Relaxed structures: Hf2TiS2Se4

In a sheet of Hf2TiS2Se4, one S atom in 6 was replaced by As or Bi. All runs used one cell of 27 atoms, in which the atoms and the in-plane lattice relaxed.

A sheet of Hf2TiS2Se4, relaxed in r2SCAN:
27
Lattice="2.0805 -10.8074 0 8.3232 7.2062 0 0 0 16.1669" pbc="T T F"
Se 3.405 -6.816 6.524
Se 2.712 -3.214 6.524
Se 2.018 0.389 6.524
Se 9.069 -1.99 6.57
Se 8.376 1.612 6.57
Se 7.682 5.215 6.57
S 6.253 -4.4 6.665
S 5.56 -0.798 6.665
S 4.866 2.805 6.665
Ti 1.387 -7.205 8.083
Hf 7.619 -6.005 8.074
Hf 4.172 -4.801 8.093
Ti 0.693 -3.602 8.083
Hf 6.925 -2.403 8.074
Hf 3.479 -1.198 8.093
Ti 0 0 8.083
Hf 6.232 1.2 8.074
Hf 2.785 2.404 8.093
S 5.537 -6.406 9.502
S 4.844 -2.803 9.502
S 4.15 0.799 9.502
Se 2.721 -8.816 9.596
Se 2.028 -5.214 9.596
Se 8.385 -3.99 9.642
Se 1.334 -1.611 9.596
Se 7.692 -0.387 9.642
Se 6.998 3.215 9.642

A sheet of Hf2TiS2Se4, relaxed in PBEsol:
27
Lattice="2.0399 -10.5968 0 8.1856 7.0705 0 0 0 16.1669" pbc="T T F"
Se 3.335 -6.684 6.502
Se 2.655 -3.152 6.502
Se 1.975 0.38 6.502
S 6.143 -4.312 6.646
Se 8.919 -1.946 6.551
S 5.463 -0.78 6.646
Se 8.239 1.586 6.551
S 4.783 2.752 6.646
Se 7.559 5.118 6.551
Ti 1.36 -7.065 8.083
Hf 7.49 -5.884 8.071
Hf 4.096 -4.706 8.095
Ti 0.68 -3.532 8.083
Hf 6.81 -2.352 8.071
Hf 3.416 -1.174 8.095
Ti 0 0 8.083
Hf 6.13 1.18 8.071
Hf 2.736 2.358 8.095
S 5.443 -6.279 9.52
S 4.763 -2.746 9.52
S 4.083 0.786 9.52
Se 2.667 -8.645 9.616
Se 1.987 -5.112 9.616
Se 1.307 -1.58 9.616
Se 8.25 -3.906 9.665
Se 7.57 -0.374 9.665
Se 6.89 3.158 9.665

As substituting for S in a sheet of Hf2TiS2Se4, 1 in 6, relaxed in r2SCAN:
27
Lattice="2.0774 -10.7912 0 8.2751 7.1886 0 0 0 16.1669" pbc="T T F"
As 4.854 2.8 6.431
Se 3.387 -6.797 6.517
Se 2.699 -3.211 6.532
Se 2.007 0.374 6.517
Se 9.026 -1.993 6.578
Se 8.336 1.616 6.566
Se 7.647 5.191 6.566
S 6.219 -4.385 6.67
S 5.531 -0.814 6.67
Hf 7.57 -6.015 8.077
Hf 4.155 -4.795 8.103
Hf 6.885 -2.405 8.086
Hf 3.463 -1.199 8.103
Ti 9.656 -0.004 8.096
Hf 6.181 1.202 8.077
Hf 2.794 2.403 8.082
Ti 8.962 3.59 8.098
Ti 8.272 7.185 8.096
S 5.504 -6.398 9.519
S 4.819 -2.803 9.527
S 4.12 0.79 9.519
Se 2.716 -8.803 9.604
Se 2.019 -5.213 9.618
Se 1.324 -1.605 9.618
Se 8.354 -3.987 9.661
Se 7.661 -0.39 9.661
Se 6.971 3.207 9.661

As substituting for S in a sheet of Hf2TiS2Se4, 1 in 6, relaxed in PBEsol:
27
Lattice="2.0389 -10.5914 0 8.1285 7.0567 0 0 0 16.1669" pbc="T T F"
As 4.77 2.749 6.422
Se 3.321 -6.671 6.491
Se 2.641 -3.153 6.509
Se 1.966 0.367 6.491
Se 8.187 1.592 6.545
Se 7.513 5.091 6.545
Se 8.87 -1.954 6.557
S 6.108 -4.307 6.651
S 5.431 -0.794 6.651
Ti 1.359 -7.055 8.088
Hf 7.439 -5.897 8.088
Hf 4.079 -4.705 8.104
Hf 6.767 -2.359 8.084
Hf 3.4 -1.178 8.104
Ti 0.002 -0.005 8.088
Hf 6.077 1.177 8.088
Hf 2.736 2.357 8.088
Ti 8.803 3.525 8.098
S 5.4 -6.278 9.54
S 4.732 -2.75 9.545
S 4.043 0.773 9.54
Se 2.66 -8.641 9.618
Se 1.975 -5.119 9.633
Se 1.293 -1.574 9.633
Se 8.212 -3.912 9.681
Se 7.532 -0.38 9.681
Se 6.858 3.151 9.689

Bi substituting for S in a sheet of Hf2TiS2Se4, 1 in 6, relaxed in r2SCAN:
27
Lattice="2.0857 -10.8345 0 8.2697 7.21 0 0 0 16.1669" pbc="T T F"
Bi 4.915 2.819 5.997
Se 3.425 -6.816 6.517
Se 2.705 -3.225 6.544
Se 2.04 0.378 6.517
Se 9.025 -2.008 6.573
Se 8.306 1.636 6.576
Se 7.624 5.176 6.576
S 6.221 -4.424 6.696
S 5.524 -0.805 6.696
Hf 4.149 -4.812 8.12
Ti 0.715 -3.608 8.113
Hf 6.877 -2.421 8.065
Hf 3.457 -1.215 8.12
Ti 9.643 -0.005 8.077
Ti 8.257 7.195 8.077
Hf 4.79 -8.441 8.153
Hf 7.595 -5.981 8.19
Hf 6.222 1.151 8.19
S 5.512 -6.446 9.523
S 4.825 -2.816 9.535
S 4.115 0.808 9.523
Se 2.699 -8.844 9.602
Se 2.021 -5.237 9.624
Se 1.322 -1.61 9.624
Se 8.362 -3.975 9.672
Se 7.679 -0.428 9.672
Se 6.949 3.21 9.681

Bi substituting for S in a sheet of Hf2TiS2Se4, 1 in 6, relaxed in PBEsol:
27
Lattice="2.0422 -10.6084 0 8.0882 7.0578 0 0 0 16.1669" pbc="T T F"
Bi 4.842 2.766 6.009
Se 3.36 -6.677 6.475
Se 2.635 -3.16 6.511
Se 8.834 -1.967 6.53
Se 2.003 0.375 6.475
Se 8.099 1.61 6.546
Se 7.437 5.048 6.546
S 6.097 -4.363 6.67
S 5.403 -0.758 6.67
Hf 6.731 -2.371 8.04
Hf 4.053 -4.709 8.114
Ti 0.704 -3.532 8.119
Hf 3.377 -1.195 8.114
Ti 9.435 -0.004 8.053
Ti 8.079 7.043 8.053
Hf 4.678 -8.267 8.158
Hf 7.437 -5.846 8.239
Hf 6.097 1.117 8.239
S 4.725 -2.758 9.548
Se 2.625 -8.663 9.613
S 5.376 -6.313 9.558
Se 1.967 -5.14 9.639
Se 1.279 -1.569 9.639
S 4.01 0.785 9.558
Se 8.192 -3.869 9.702
Se 7.532 -0.439 9.702
Se 6.816 3.146 9.736
